Relaxed structures: Ti3Mo2Pt

Films of Ti3Mo2Pt with (110) faces were cut to different thicknesses. Each has the bulk's composition, and bare surfaces. The in-plane lattice was held at the bulk's, and all atoms relaxed.

The (110) surface of Ti3Mo2Pt (P4/mmm), 4.4 Å film, relaxed in r2SCAN:
12
Lattice="9.3554 0 0 0 4.4793 0 0 0 15.2229" pbc="T T F"
Ti 3.096 2.24 6.518
Ti 6.26 2.24 6.518
Mo 1.589 0 6.607
Pt 4.678 0 6.637
Mo 7.766 0 6.607
Ti 0 2.24 6.598
Ti 0 0 8.625
Mo 1.589 2.24 8.616
Pt 4.678 2.24 8.586
Mo 7.766 2.24 8.616
Ti 3.096 0 8.704
Ti 6.26 0 8.704

The (110) surface of Ti3Mo2Pt (P4/mmm), 4.4 Å film, relaxed in PBEsol:
12
Lattice="9.275 0 0 0 4.4457 0 0 0 15.2229" pbc="T T F"
Ti 3.08 2.223 6.494
Ti 6.196 2.223 6.494
Ti 0 2.223 6.571
Mo 1.58 0 6.666
Pt 4.638 0 6.65
Mo 7.695 0 6.666
Mo 1.58 2.223 8.557
Pt 4.638 2.223 8.573
Mo 7.695 2.223 8.557
Ti 0 0 8.652
Ti 3.08 0 8.729
Ti 6.196 0 8.729

The (110) surface of Ti3Mo2Pt (P4/mmm), 6.7 Å film, relaxed in r2SCAN:
18
Lattice="9.3554 0 0 0 4.4793 0 0 0 17.4457" pbc="T T F"
Mo 1.507 0 6.489
Mo 7.849 0 6.489
Ti 3.083 2.24 6.535
Ti 6.273 2.24 6.535
Pt 4.678 0 6.645
Ti 0 2.24 6.59
Ti 0 0 8.723
Ti 3.066 0 8.723
Ti 6.289 0 8.723
Mo 1.617 2.24 8.723
Pt 4.678 2.24 8.723
Mo 7.739 2.24 8.723
Pt 4.678 0 10.801
Ti 0 2.24 10.855
Ti 3.083 2.24 10.91
Ti 6.273 2.24 10.91
Mo 1.507 0 10.956
Mo 7.849 0 10.956

The (110) surface of Ti3Mo2Pt (P4/mmm), 6.7 Å film, relaxed in PBEsol:
18
Lattice="9.275 0 0 0 4.4457 0 0 0 17.4457" pbc="T T F"
Mo 1.5 0 6.523
Mo 7.775 0 6.523
Ti 3.055 2.223 6.54
Ti 6.22 2.223 6.54
Ti 0 2.223 6.591
Pt 4.638 0 6.653
Ti 0 0 8.723
Ti 3.042 0 8.723
Ti 6.233 0 8.723
Mo 1.598 2.223 8.723
Pt 4.638 2.223 8.723
Mo 7.677 2.223 8.723
Pt 4.638 0 10.793
Mo 1.5 0 10.923
Mo 7.775 0 10.923
Ti 0 2.223 10.855
Ti 3.055 2.223 10.906
Ti 6.22 2.223 10.906

The (110) surface of Ti3Mo2Pt (P4/mmm), 8.9 Å film, relaxed in r2SCAN:
24
Lattice="9.3554 0 0 0 4.4793 0 0 0 19.6686" pbc="T T F"
Mo 1.53 0 6.507
Mo 7.825 0 6.507
Ti 3.093 2.24 6.539
Ti 6.262 2.24 6.539
Pt 4.678 0 6.613
Ti 0 2.24 6.61
Ti 0 0 8.742
Ti 3.076 0 8.706
Ti 6.279 0 8.706
Mo 1.597 2.24 8.701
Pt 4.678 2.24 8.737
Mo 7.759 2.24 8.701
Pt 4.678 0 10.931
Ti 0 2.24 10.927
Mo 1.597 0 10.968
Mo 7.759 0 10.968
Ti 3.076 2.24 10.963
Ti 6.279 2.24 10.963
Ti 0 0 13.059
Ti 3.093 0 13.129
Ti 6.262 0 13.129
Pt 4.678 2.24 13.056
Mo 1.53 2.24 13.162
Mo 7.825 2.24 13.162

The (110) surface of Ti3Mo2Pt (P4/mmm), 8.9 Å film, relaxed in PBEsol:
24
Lattice="9.275 0 0 0 4.4457 0 0 0 19.6686" pbc="T T F"
Ti 3.065 2.223 6.55
Ti 6.21 2.223 6.55
Mo 1.526 0 6.554
Pt 4.638 0 6.627
Mo 7.749 0 6.554
Ti 0 2.223 6.624
Ti 0 0 8.748
Ti 3.054 0 8.713
Ti 6.221 0 8.713
Mo 1.579 2.223 8.711
Pt 4.638 2.223 8.745
Mo 7.696 2.223 8.711
Pt 4.638 0 10.924
Ti 0 2.223 10.921
Mo 1.579 0 10.958
Mo 7.696 0 10.958
Ti 3.054 2.223 10.955
Ti 6.221 2.223 10.955
Ti 0 0 13.044
Pt 4.638 2.223 13.042
Ti 3.065 0 13.119
Ti 6.21 0 13.119
Mo 1.526 2.223 13.114
Mo 7.749 2.223 13.114
